Relaxed structures: BiCuSeO

Hydrostatic pressure was applied to BiCuSeO. The atoms and the lattice relaxed at each pressure.

BiCuSeO (P4/nmm), at 4 GPa, relaxed in PBE (VASP):
{"group": "P4/nmm", "origin": 2, "cell": {"a": 3.913, "c": 8.863}, "sites": [["Bi", "2c", 0.25, 0.25, 0.8567], ["Cu", "2b", 0.25, 0.75, 0.5], ["O", "2a", 0.25, 0.75, 0], ["Se", "2c", 0.25, 0.25, 0.3245]]}

BiCuSeO (P4/nmm), at 8 GPa, relaxed in PBE (VASP):
{"group": "P4/nmm", "origin": 2, "cell": {"a": 3.882, "c": 8.663}, "sites": [["Bi", "2c", 0.25, 0.25, 0.8539], ["Cu", "2b", 0.25, 0.75, 0.5], ["O", "2a", 0.25, 0.75, 0], ["Se", "2c", 0.25, 0.25, 0.3226]]}

BiCuSeO (P4/nmm), at 16 GPa, relaxed in PBE (VASP):
{"group": "P4/nmm", "origin": 2, "cell": {"a": 3.836, "c": 8.334}, "sites": [["Bi", "2c", 0.25, 0.25, 0.8494], ["Cu", "2b", 0.25, 0.75, 0.5], ["O", "2a", 0.25, 0.75, 0], ["Se", "2c", 0.25, 0.25, 0.3197]]}
